Crystal record: W3MoSe7Te (P3m1)

The starting structure is that of WSe2 (P6_3/mmc), with 1/8 of the Se replaced by Te and 1/4 of the W replaced by Mo in one ordered arrangement.

rev-vdW-DF2: plane-wave DFT (Quantum ESPRESSO), gave the structure
PBE0@PBE: hybrid DFT (GPAW), at the rev-vdW-DF2 geometry
r2SCAN: meta-GGA DFT (VASP), at the rev-vdW-DF2 geometry

Computing times, on virtual CPUs of a shared server
Method | k-points | One run
rev-vdW-DF2 (Quantum ESPRESSO) | 9×9×1 | 5 min on 8 CPUs
r2SCAN (VASP) | 9×9×1 | not given
PBE0@PBE (GPAW) | 5×5×1 | not given
One run is the wall time to compute the 12-atom cell from scratch, at fixed geometry with those k-points, plus any analysis of its bands, orbitals and charges, which differs between methods.

Spin-orbit coupling is left out of the properties listed below, though the crystal holds Te and W.

The crystal is trigonal, P3m1 (No. 156), with a = 3.332 Å, c = 26.466 Å. Its sites are Se 1c (2/3, 1/3, 0.1854), 1b (1/3, 2/3, 0.3056), 1c (2/3, 1/3, 0.0589), 1b (1/3, 2/3, 0.9390), 1c (2/3, 1/3, 0.6932), 1b (1/3, 2/3, 0.8133), 1c (2/3, 1/3, 0.5667); Mo 1c (2/3, 1/3, 0.8761); Te 1b (1/3, 2/3, 0.4412); W 1c (2/3, 1/3, 0.3684), 1b (1/3, 2/3, 0.1221), 1b (1/3, 2/3, 0.6300). Mo has 6 Se at 2.54 Å.

Property | Method and value
Band gap (eV) | rev-vdW-DF2 gives 0.70, PBE0@PBE gives 1.85, r2SCAN gives 0.83
Formation energy (eV/atom) | rev-vdW-DF2 gives −0.504
Volume per atom (Å³) | rev-vdW-DF2 gives 21.20

In rev-vdW-DF2 the gap is indirect; the valence edge is mainly W d and Se p; the conduction edge is mainly W d and Mo d. The tight-binding model GFN1-xTB disagrees on the volume per atom, giving 19.05 Å³.